Relaxed structures: AgInO2

Shear strain was applied to AgInO2 between [11-20] and [0001]. The strain is the decrease of the right angle between them, in hundredths of a radian. Only the atoms relaxed in the strained cells.

AgInO2 (R-3m), relaxed in r2SCAN (VASP):
{"group": "R-3m", "cell": {"a": 3.29, "c": 18.958}, "sites": [["Ag", "3a", 0, 0, 0], ["In", "3b", 0, 0, 0.5], ["O", "6c", 0, 0, 0.1098]]}

AgInO2 (R-3m), +1.2% shear strain between [11-20] and [0001], relaxed in r2SCAN (VASP):
{"group": "P-1", "cell": {"a": 3.291, "b": 3.291, "c": 6.58, "alpha": 75.86, "beta": 89.67, "gamma": 60.0}, "sites": [["Ag", "1a", 0, 0, 0], ["In", "1f", 0.5, 0, 0.5], ["O", "2i", 0.1136, 0.7766, 0.3295]]}

AgInO2 (R-3m), +1.2% shear strain between [11-20] and [0001], relaxed in PBEsol (VASP):
{"group": "P-1", "cell": {"a": 3.286, "b": 3.286, "c": 6.534, "alpha": 89.67, "beta": 75.78, "gamma": 60.0}, "sites": [["Ag", "1a", 0, 0, 0], ["In", "1g", 0, 0.5, 0.5], ["O", "2i", 0.2226, 0.8869, 0.6717]]}

AgInO2 (R-3m), +2.4% shear strain between [11-20] and [0001], relaxed in r2SCAN (VASP):
{"group": "P-1", "cell": {"a": 3.291, "b": 3.291, "c": 6.562, "alpha": 76.16, "beta": 89.34, "gamma": 60.0}, "sites": [["Ag", "1a", 0, 0, 0], ["In", "1f", 0.5, 0, 0.5], ["O", "2i", 0.1174, 0.7728, 0.3294]]}

AgInO2 (R-3m), +2.4% shear strain between [11-20] and [0001], relaxed in PBEsol (VASP):
{"group": "P-1", "cell": {"a": 3.286, "b": 3.286, "c": 6.515, "alpha": 89.34, "beta": 76.08, "gamma": 60.0}, "sites": [["Ag", "1a", 0, 0, 0], ["In", "1g", 0, 0.5, 0.5], ["O", "2i", 0.2262, 0.8832, 0.6717]]}

AgInO2 (R-3m), +3.6% shear strain between [11-20] and [0001], relaxed in r2SCAN (VASP):
{"group": "P-1", "cell": {"a": 3.291, "b": 3.291, "c": 6.543, "alpha": 76.46, "beta": 89.01, "gamma": 60.01}, "sites": [["Ag", "1a", 0, 0, 0], ["In", "1f", 0.5, 0, 0.5], ["O", "2i", 0.1211, 0.7691, 0.3293]]}

AgInO2 (R-3m), +3.6% shear strain between [11-20] and [0001], relaxed in PBEsol (VASP):
{"group": "P-1", "cell": {"a": 3.286, "b": 3.286, "c": 6.497, "alpha": 89.01, "beta": 76.38, "gamma": 60.01}, "sites": [["Ag", "1a", 0, 0, 0], ["In", "1g", 0, 0.5, 0.5], ["O", "2i", 0.2298, 0.8796, 0.6718]]}
